Relaxed structures: Sr3Fe2O7

In Sr3Fe2O7, one O atom in 28 (site 1 of 3) was replaced by H, C or N. All runs used one cell of 48 atoms, in which the atoms and the lattice relaxed.

Sr3Fe2O7 (I4/mmm), spin-polarized, relaxed in r2SCAN:
{"group": "I4/mmm", "cell": {"a": 3.83, "c": 20.114}, "sites": [["Fe", "4e", 0, 0, 0.4034], ["O", "2b", 0, 0, 0.5], ["O", "4e", 0, 0, 0.3076], ["O", "8g", 0, 0.5, 0.0952], ["Sr", "2a", 0, 0, 0], ["Sr", "4e", 0, 0, 0.183]]}

Sr3Fe2O7 (I4/mmm), spin-polarized, relaxed in PBEsol:
{"group": "I4/mmm", "cell": {"a": 3.789, "c": 19.756}, "sites": [["Fe", "4e", 0, 0, 0.4041], ["O", "2b", 0, 0, 0.5], ["O", "4e", 0, 0, 0.3081], ["O", "8g", 0, 0.5, 0.0952], ["Sr", "2a", 0, 0, 0], ["Sr", "4e", 0, 0, 0.1827]]}

H substituting for O (site 1 of 3) in Sr3Fe2O7 (I4/mmm), 1 in 28, spin-polarized, relaxed in r2SCAN:
{"group": "C2/m", "cell": {"a": 10.897, "b": 10.896, "c": 10.349, "beta": 105.26}, "sites": [["Fe", "4i", 0.0485, 0, 0.194], ["Fe", "4i", 0.0488, 0.5, 0.1954], ["Fe", "8j", 0.2021, 0.25, 0.8085], ["H", "2a", 0, 0, 0], ["O", "2b", 0, 0.5, 0], ["O", "4e", 0.25, 0.25, 0], ["O", "4i", 0.0969, 0, 0.3879], ["O", "4i", 0.0969, 0.5, 0.3875], ["O", "8j", 0.0749, 0.1207, 0.8172], ["O", "8j", 0.0771, 0.3751, 0.8094], ["O", "8j", 0.1543, 0.2499, 0.6173], ["O", "8j", 0.1663, 0.1207, 0.1829], ["O", "8j", 0.1724, 0.3751, 0.1905], ["Sr", "4g", 0, 0.2566, 0], ["Sr", "4i", 0.1586, 0, 0.6359], ["Sr", "4i", 0.1592, 0.5, 0.6356], ["Sr", "4i", 0.2434, 0.5, 0], ["Sr", "8j", 0.0912, 0.2497, 0.3648]]}

H substituting for O (site 1 of 3) in Sr3Fe2O7 (I4/mmm), 1 in 28, spin-polarized, relaxed in PBEsol:
{"group": "C2/m", "cell": {"a": 10.727, "b": 10.726, "c": 10.231, "beta": 105.2}, "sites": [["Fe", "4i", 0.0482, 0.5, 0.1932], ["Fe", "4i", 0.0486, 0, 0.194], ["Fe", "8j", 0.2026, 0.2501, 0.8102], ["H", "2a", 0, 0, 0], ["O", "2b", 0, 0.5, 0], ["O", "4e", 0.25, 0.25, 0], ["O", "4i", 0.0957, 0.5, 0.3843], ["O", "4i", 0.098, 0, 0.3898], ["O", "8j", 0.0769, 0.1233, 0.8159], ["O", "8j", 0.0777, 0.3747, 0.8096], ["O", "8j", 0.1545, 0.2504, 0.618], ["O", "8j", 0.1692, 0.1231, 0.1841], ["O", "8j", 0.1726, 0.3745, 0.1903], ["Sr", "4g", 0, 0.2553, 0], ["Sr", "4i", 0.1584, 0, 0.6365], ["Sr", "4i", 0.1594, 0.5, 0.6351], ["Sr", "4i", 0.2447, 0.5, 0], ["Sr", "8j", 0.0913, 0.2493, 0.3652]]}

C substituting for O (site 1 of 3) in Sr3Fe2O7 (I4/mmm), 1 in 28, spin-polarized, relaxed in r2SCAN:
{"group": "C2/m", "cell": {"a": 10.914, "b": 10.915, "c": 10.341, "beta": 105.3}, "sites": [["C", "2a", 0, 0, 0], ["Fe", "4i", 0.0471, 0, 0.1888], ["Fe", "4i", 0.0493, 0.5, 0.197], ["Fe", "8j", 0.2018, 0.2499, 0.8073], ["O", "2b", 0, 0.5, 0], ["O", "4e", 0.25, 0.25, 0], ["O", "4i", 0.0954, 0, 0.383], ["O", "4i", 0.0972, 0.5, 0.3873], ["O", "8j", 0.076, 0.3761, 0.8087], ["O", "8j", 0.0769, 0.1236, 0.813], ["O", "8j", 0.154, 0.2497, 0.616], ["O", "8j", 0.1703, 0.1237, 0.1871], ["O", "8j", 0.1717, 0.3762, 0.1912], ["Sr", "4g", 0, 0.26, 0], ["Sr", "4i", 0.1575, 0, 0.6348], ["Sr", "4i", 0.1602, 0.5, 0.6356], ["Sr", "4i", 0.24, 0.5, 0], ["Sr", "8j", 0.0912, 0.2488, 0.3649]]}

C substituting for O (site 1 of 3) in Sr3Fe2O7 (I4/mmm), 1 in 28, spin-polarized, relaxed in PBEsol:
{"group": "C2/m", "cell": {"a": 10.748, "b": 10.748, "c": 10.224, "beta": 105.23}, "sites": [["C", "2a", 0, 0, 0], ["Fe", "4i", 0.0434, 0, 0.1736], ["Fe", "4i", 0.0492, 0.5, 0.1973], ["Fe", "8j", 0.2021, 0.25, 0.8085], ["O", "2b", 0, 0.5, 0], ["O", "4e", 0.25, 0.25, 0], ["O", "4i", 0.0953, 0.5, 0.3831], ["O", "4i", 0.0971, 0, 0.3863], ["O", "8j", 0.077, 0.3754, 0.809], ["O", "8j", 0.0783, 0.1258, 0.8119], ["O", "8j", 0.1544, 0.2504, 0.6174], ["O", "8j", 0.1722, 0.3752, 0.191], ["O", "8j", 0.1726, 0.1255, 0.1881], ["Sr", "4g", 0, 0.2591, 0], ["Sr", "4i", 0.1527, 0, 0.6344], ["Sr", "4i", 0.1649, 0.5, 0.6349], ["Sr", "4i", 0.2409, 0.5, 0.0002], ["Sr", "8j", 0.0912, 0.2438, 0.3649]]}

N substituting for O (site 1 of 3) in Sr3Fe2O7 (I4/mmm), 1 in 28, spin-polarized, relaxed in r2SCAN:
{"group": "C2/m", "cell": {"a": 10.84, "b": 10.84, "c": 10.366, "beta": 105.15}, "sites": [["Fe", "4i", 0.0463, 0, 0.1857], ["Fe", "4i", 0.0486, 0.5, 0.1943], ["Fe", "8j", 0.2017, 0.25, 0.8068], ["N", "2a", 0, 0, 0], ["O", "2b", 0, 0.5, 0], ["O", "4e", 0.25, 0.25, 0], ["O", "4i", 0.0957, 0, 0.3827], ["O", "4i", 0.096, 0.5, 0.3839], ["O", "8j", 0.0767, 0.3756, 0.8092], ["O", "8j", 0.0772, 0.1248, 0.8095], ["O", "8j", 0.154, 0.25, 0.6156], ["O", "8j", 0.1721, 0.3756, 0.1908], ["O", "8j", 0.1723, 0.1248, 0.1904], ["Sr", "4g", 0, 0.2521, 0], ["Sr", "4i", 0.1566, 0, 0.6339], ["Sr", "4i", 0.1605, 0.5, 0.6345], ["Sr", "4i", 0.248, 0.5, 0.0001], ["Sr", "8j", 0.0913, 0.2481, 0.3653]]}

N substituting for O (site 1 of 3) in Sr3Fe2O7 (I4/mmm), 1 in 28, spin-polarized, relaxed in PBEsol:
{"group": "C2/m", "cell": {"a": 10.727, "b": 10.726, "c": 10.236, "beta": 105.19}, "sites": [["Fe", "4i", 0.0459, 0, 0.1836], ["Fe", "4i", 0.0484, 0.5, 0.1937], ["Fe", "8j", 0.202, 0.25, 0.8079], ["N", "2a", 0, 0, 0], ["O", "2b", 0, 0.5, 0], ["O", "4e", 0.25, 0.25, 0], ["O", "4i", 0.0956, 0.5, 0.383], ["O", "4i", 0.0963, 0, 0.3843], ["O", "8j", 0.0772, 0.3751, 0.8091], ["O", "8j", 0.0779, 0.1256, 0.8099], ["O", "8j", 0.154, 0.2502, 0.6163], ["O", "8j", 0.1726, 0.375, 0.1909], ["O", "8j", 0.1731, 0.1255, 0.1901], ["Sr", "4g", 0, 0.2524, 0], ["Sr", "4i", 0.1558, 0, 0.6339], ["Sr", "4i", 0.1613, 0.5, 0.6344], ["Sr", "4i", 0.2476, 0.5, 0.0001], ["Sr", "8j", 0.0913, 0.2473, 0.3653]]}
